Crystal record: CoCu7 (Fm-3m)

The starting structure is a calculated one from the Alexandria database (agm003261335).

Method
We optimised the atoms and lattice with plane-wave PBEsol in our DFT code, keeping the symmetry. For comparison we relaxed it with the hybrid HSE06 (our DFT code), the machine-learned potential PET-OMat-S and MS1 (VASP).

Computing times, on virtual CPUs of a shared AMD EPYC server
Method | k-points | One run
PBEsol (our DFT code) | 9×9×9 | 36 s on 1 CPU
MS1 (VASP) | 9×9×9 | not given
r2SCAN (GPAW) | 9×9×9 | not given
HSE06 (our DFT code) | 7×7×7 | 34 s on 12 CPUs
PET-OMat-S | n/a | 1 s on 1 CPU
PBEsol+DMFT (w2dynamics) | 14×14×14 | not given
One run is the wall time to compute the 8-atom cell from scratch, at fixed geometry with those k-points, plus any analysis of its bands, orbitals and charges, which differs between methods. DMFT's k-points and times are for primitive cells, which can have fewer atoms, and one run covers its bands and all the iterations of its loop.

HSE06 tends to make a metal's bands too wide and its moments too large, so a GGA is often nearer to measurement. MS1 is a meta-GGA “made simple”, with one fitted parameter. The density of states is a broadened average over interpolated bands, and can be 20% or more from the value at the Fermi level itself. Bulk CoCu7 was computed with parallel spins. At its relaxed geometry under PBEsol, the lower of two antiparallel starts ends about 25 meV per magnetic atom lower, so the moment, gap and stability given are not the ground state's.

Structure
Cubic, Fm-3m (No. 225), with a = 7.099 Å
Co 4a (0, 0, 0)
Cu 4b (0, 0, 1/2), 24d (0, 1/4, 1/4)

Stability
At 0 K, PBEsol finds no imaginary vibration at the zone centre. In PBEsol it is unstable against its elements.

Properties
Property | Method and value
Formation energy (eV/atom) | PBEsol gives 0.088, PET-OMat-S gives 0.084
Spin moment per atom (μB) | PBEsol gives 0.12, HSE06 gives 0.26, MS1 gives 0.23
Volume per atom (Å³) | PBEsol gives 11.18, PET-OMat-S gives 11.66
Bulk modulus (GPa) | PBEsol gives 172, PET-OMat-S gives 147
Density of states at E_F (states/eV per atom) | PBEsol gives 0.70, HSE06 gives 0.24, MS1 gives 0.33
Shear modulus (GPa) | PBEsol gives 63, PET-OMat-S gives 53
Debye temperature from elasticity (K) | PBEsol gives 388, PET-OMat-S gives 358
Highest phonon at Γ (cm⁻¹) | PBEsol gives 275, PET-OMat-S gives 260

It has no band gap in PBEsol, and the states at the Fermi level are mainly Co d and Cu d. It has none in HSE06 either. Dynamical mean-field theory (PBEsol+DMFT in w2dynamics; U = 7.3 eV and J = 0.88 eV on Co d) describes the paramagnet at 600 K. Such results depend on U and J. The paramagnet is a metal whose quasiparticles are damped, so its mass enhancement is rough. It has a mass enhancement of 2.8 and unscreened d moments of up to 1.1 μB.